Computed properties of In3GaSb4 (P4/mmm)

In3GaSb4 was derived from In3AlSb4 (P4/mmm; itself made from InSb by substitution) by replacing Al by Ga.

How was it computed?
We optimised the atoms and lattice with plane-wave r2SCAN in VASP, keeping the symmetry. For comparison we relaxed it with PBEsol (VASP) and the machine-learned potential PET-MAD-S 1.6.

Computing times, on virtual CPUs of a shared Intel Xeon server
Method | k-points | One run
r2SCAN (VASP) | 9×9×3 | 3.4 min on 4 CPUs
PBEsol (VASP) | 9×9×3 | 4.2 min on 1 CPU
MS-B86bl (VASP) | 9×9×3 | 2.4 min on 6 CPUs
HSE06 (VASP) | 10×10×4 | 93 min on 16 CPUs
PET-MAD-S 1.6 | n/a | under 1 s on 1 CPU
One run is the wall time to compute the 8-atom cell from scratch, at fixed geometry with those k-points, plus any analysis of its bands, orbitals and charges, which differs between methods. HSE06 (VASP) takes its exact exchange from every second k-point along each axis.

A machine-learned potential finds that this structure, once disturbed, distorts and gains at least 31 meV per atom. In a related crystal, the density of states at E_F still moved on a denser k-mesh. The density of states is a broadened average over interpolated bands, and can be 20% or more from the value at the Fermi level itself.

What does the calculation predict?
Property | Method and value
Formation energy (eV/atom) | r2SCAN gives −0.005, PBEsol gives 0.026, PET-MAD-S 1.6 gives −0.001
Volume per atom (Å³) | r2SCAN gives 27.20, PBEsol gives 26.50, PET-MAD-S 1.6 gives 27.02
Bulk modulus (GPa) | PET-MAD-S 1.6 gives 53
Density of states at E_F (states/eV per atom) | r2SCAN gives 0.60, PBEsol gives 0.60

It has no band gap in r2SCAN, and the states at the Fermi level are mainly Sb p. It has none in HSE06 either.

What is known of its stability?
At 0 K, PET-MAD-S 1.6 finds no imaginary vibration in a supercell of 32 atoms.

Where are the atoms?
Tetragonal, P4/mmm (No. 123), with a = 4.264 Å, c = 11.966 Å
Ga 1a (0, 0, 0)
In 2h (1/2, 1/2, 0.2493), 1b (0, 0, 1/2)
Sb 2g (0, 0, 0.2397), 1d (1/2, 1/2, 1/2), 1c (1/2, 1/2, 0)